Computed properties of TlFeCl6 (R-3)

TlFeCl6 was modelled from TlFeF6 (R-3) by replacing F by Cl.

Method
Structure relaxed by r2SCAN in the program VASP. Also run on that structure: the hybrid HSE06 (VASP). Relaxed separately: PBEsol (VASP) and MS0 (VASP).

Computing times, on virtual CPUs of a shared AMD EPYC server
Method | k-points | One run
r2SCAN (VASP) | 5×5×5 | not given
r2SCAN (GPAW) | 5×5×5 | 7.5 min on 8 CPUs
PBEsol (VASP) | 5×5×5 | not given
SCAN (VASP) | 5×5×5 | not given
MS0 (VASP) | 5×5×5 | not given
B3PW91 (VASP) | 3×3×3 | not given
HSE06 (VASP) | 3×3×3 | not given
One run is the wall time to compute the 8-atom cell from scratch, at fixed geometry with those k-points, plus any analysis of its bands, orbitals and charges, which differs between methods. Semilocal runs correct the energies, forces and stresses of B3PW91 (VASP) for a coarse k-mesh, and a single run's time leaves them out.

Spin-orbit coupling is left out of the properties listed below, though the crystal holds Tl. MS0 is the first meta-GGA “made simple”. MS0 typically makes a semiconductor's gap 0.6 eV too narrow. The spins were started parallel, and another order may lie lower.

Structure
data_TlFeCl6
_symmetry_space_group_name_H-M 'R-3'
_symmetry_Int_Tables_number 148
_cell_length_a 6.223
_cell_length_b 6.223
_cell_length_c 17.042
_cell_angle_alpha 90
_cell_angle_beta 90
_cell_angle_gamma 120
loop_
_atom_site_label
_atom_site_fract_x
_atom_site_fract_y
_atom_site_fract_z
Cl1 0.0212 0.3465 0.2458
Fe1 0 0 0.5
Tl1 0 0 0

Tl has 6 Cl at 2.63 Å; Fe has 6 Cl at 2.39 Å.

Properties
Property | r2SCAN | HSE06 | PBEsol | MS0
Band gap (eV) | 0.97 | 1.80 | 0.22 | 0.94
Formation energy (eV/atom) | −0.888 | n/a | −0.666 | −0.712
Spin moment per atom (μB) | 0.63 | 0.62 | 0.62 | 0.62
Volume per atom (Å³) | 23.81 | n/a | 23.22 | 24.27
Harmonic-mean electron mass (m_e) | 1.227 | n/a | n/a | n/a

In r2SCAN the valence edge is mainly Cl p. PBEsol+DMFT in the program w2dynamics has no result, as it moved more charge than its fixed density allows.